Crystal record: AlPS2Se2 (C2)

AlPS2Se2 was built from InPS2Se2 (C2) by replacing In by Al.

Structure relaxed by r2SCAN in our DFT code. Also run on that structure: the hybrid HSE06 (our DFT code) and RPA@r2SCAN (VASP). Relaxed separately: PBEsol (our DFT code).

Computing times, on virtual CPUs of a shared AMD EPYC server
Method | k-points | One run
r2SCAN (our DFT code) | 5×5×6 | 52 s on 1 CPU
PBEsol (our DFT code) | 5×5×6 | 31 s on 1 CPU
r2SCAN+D3(BJ) (our DFT code) | 5×5×6 | 26 s on 1 CPU
DD-RSH-CAM (VASP) | 3×3×4 | not given
HSE06 (our DFT code) | 3×3×3 | 42 s on 1 CPU
RPA@r2SCAN (VASP) | n/a | not given
One run is the wall time to compute the 6-atom cell from scratch, at fixed geometry with those k-points, plus any analysis of its bands, orbitals and charges, which differs between methods. One run of DD-RSH-CAM (VASP) leaves out the run for its permittivity. Semilocal runs correct the energies, forces and stresses of HSE06 (our DFT code) for a coarse k-mesh, and a single run's time leaves them out. The RPA's time for a cell covers about twenty starts of its program, on the primitive cell and several k-meshes, which count as one run.

The formation energy's elemental references include orthorhombic P and the S8 molecule. The RPA's numerical error is about 5 meV per atom in a crystal with a clear gap and 15 in one without, or at times three times that, so it doesn't resolve smaller differences. The HSE06 k-mesh is coarse, which can put its gap about 0.05 eV off.

The crystal is monoclinic (C2). Its primitive cell in extended XYZ format, in Å:
6
Lattice="4.0852 -4.4788 0.0119 4.0852 4.4788 0.0119 -3.9566 0 4.0641" pbc="T T T"
P 2.107 -2.293 2.044
S -1.966 1.107 3.788
S 6.179 1.107 0.3
Se 3.988 -1.128 1.993
Se 0.225 -1.128 2.095
Al 4.085 -4.458 0.012

Al has 2 S at 2.28 and 2 Se at 2.40 Å; P has 2 S at 2.06 and 2 Se at 2.21 Å.

At 0 K, r2SCAN finds no imaginary vibration at the zone centre.

Property | r2SCAN | HSE06 | PBEsol | RPA@r2SCAN
Band gap (eV) | 2.08 | 2.74 | 1.47 | n/a
Formation energy (eV/atom) | −0.590 | n/a | −0.467 | −0.644
Volume per atom (Å³) | 24.86 | n/a | 23.78 | n/a
Mean static permittivity | 7.5 | n/a | 8.9 | n/a
Bulk modulus (GPa) | n/a | n/a | 23 | n/a
Harmonic-mean electron mass (m_e) | 0.733 | 0.700 | 0.607 | n/a

In r2SCAN the gap is nearly direct; the valence edge is mainly Se p and S p; the conduction edge is mainly Se p, P s and S p. The cohesive energies that follow leave out zero-point motion and spin-orbit coupling. Auxiliary-field quantum Monte Carlo (AFQMC, in our DFT code with VASP) gives a cohesive energy of 3.65 ± 0.05 eV/atom at the r2SCAN geometry, while PBEsol gives 3.87, r2SCAN gives 3.57, Hartree-Fock gives 1.90 and the RPA on Hartree-Fock's orbitals gives 3.23.